Monoclinic TiTa3C2 from first principles

The starting structure is that of Ta2C (P-3m1), with 1/4 of the Ta replaced by Ti in one ordered arrangement.

We optimised the atoms and lattice with plane-wave r2SCAN in VASP, keeping the symmetry. We then ran rVV10 (Quantum ESPRESSO) on the result. For comparison we relaxed it with PBEsol (VASP) and the machine-learned potential PET-MAD-S 1.6.

Computing times, on virtual CPUs of a shared Intel Xeon server
Method | k-points | One run
r2SCAN (VASP) | 6×6×6 | not given
PBEsol (VASP) | 6×6×6 | not given
rVV10 (Quantum ESPRESSO) | 6×6×6 | 6.7 min on 12 CPUs
SCAN (VASP) | 6×6×6 | not given
PET-MAD-S 1.6 | n/a | under 1 s on 1 CPU
One run is the wall time to compute the 12-atom cell from scratch, at fixed geometry with those k-points, plus any analysis of its bands, orbitals and charges, which differs between methods.

The formation energy's elemental references include diamond-cubic C. The density of states is a broadened average over interpolated bands, and can be 20% or more from the value at the Fermi level itself.

The crystal is monoclinic (C2/m). Its primitive cell in fractional coordinates:
a, b, c = 5.822, 5.822, 7.294 Å; α, β, γ = 124.99°, 124.99°, 64.27°
C 0.5 0 0
C 0 0 0.5
C 0 0.5 0
C 0.5 0.5 0.5
Ti 0.2071 0.2071 0.1657
Ti 0.7929 0.7929 0.8343
Ta 0.7918 0.2935 0.3329
Ta 0.7059 0.7059 0.1653
Ta 0.2941 0.2941 0.8347
Ta 0.2082 0.7065 0.6671
Ta 0.2935 0.7918 0.3329
Ta 0.7065 0.2082 0.6671

Formation energy (eV/atom): r2SCAN gives −0.738, PBEsol gives −0.660, PET-MAD-S 1.6 gives −0.759
Volume per atom (Å³): r2SCAN gives 13.66, PBEsol gives 13.40, PET-MAD-S 1.6 gives 13.64
Bulk modulus (GPa): PET-MAD-S 1.6 gives 220
Density of states within 0.4 eV of E_F (states/eV per atom): r2SCAN gives 0.51, PBEsol gives 0.57, rVV10 gives 0.56

It has no band gap in r2SCAN, and the states at the Fermi level are mainly Ta d and Ti d.

At 0 K, PET-MAD-S 1.6 finds no imaginary vibration in a supercell of 48 atoms.